Computed properties of CoAu2CuIn2 (P3m1)

CoAu2CuIn2 was derived from NiAu2CuIn2 (P3m1; itself made from Cu2In by substitution) by replacing Ni by Co.

Structure relaxed by PBEsol in the program Quantum ESPRESSO. Also run on that structure: r2SCAN (GPAW) and LDA (VASP). Relaxed separately: the machine-learned potential PET-OMat-S.

Computing times, on virtual CPUs of a shared Intel Xeon server
Method | k-points | One run
PBEsol (Quantum ESPRESSO) | 10×10×7 | 4.1 min on 8 CPUs
LDA (VASP) | 10×10×7 | not given
r2SCAN (GPAW) | 10×10×7 | not given
OFR2 (VASP) | 10×10×7 | not given
PET-OMat-S | n/a | under 1 s on 1 CPU
PBEsol+DMFT (w2dynamics) | 12×12×8 | not given
One run is the wall time to compute the 6-atom cell from scratch, at fixed geometry with those k-points, plus any analysis of its bands, orbitals and charges, which differs between methods. DMFT's k-points and times are for primitive cells, which can have fewer atoms, and one run covers its bands and all the iterations of its loop.

A machine-learned potential finds that this structure, once disturbed, distorts and gains at least 30 meV per atom. The density of states is a broadened average over interpolated bands, and can be 20% or more from the value at the Fermi level itself. The spins were started parallel, and another order may lie lower.

The crystal is trigonal (P3m1). Its primitive cell in fractional coordinates:
a, b, c = 4.473, 4.473, 5.592 Å; α, β, γ = 90°, 90°, 120°
Co 0.3333 0.6667 0.7962
Cu 0 0 0.5154
In 0.6667 0.3333 0.6946
In 0.3333 0.6667 0.3242
Au 0 0 0.9836
Au 0.6667 0.3333 0.1861

Property | Method and value
Formation energy (eV/atom) | PBEsol gives 0.072, PET-OMat-S gives 0.065
Spin moment per atom (μB) | PBEsol gives 0.12, r2SCAN gives 0.28, LDA gives 0.00
Volume per atom (Å³) | PBEsol gives 16.15, PET-OMat-S gives 17.12
Density of states at E_F (states/eV per atom) | PBEsol gives 0.65, r2SCAN gives 0.36, LDA gives 0.62

It has no band gap in PBEsol, and the states at the Fermi level are mainly Co d. Dynamical mean-field theory (PBEsol+DMFT in w2dynamics; U = 7.3 eV and J = 0.88 eV on Co d) describes the paramagnet at 600 K. Such results depend on U and J. The paramagnet is a Fermi liquid. It has a mass enhancement of 1.7 and no large unscreened d moment.

At 0 K, PET-OMat-S finds almost no stiffness against one strain. In PBEsol it is unstable against its elements.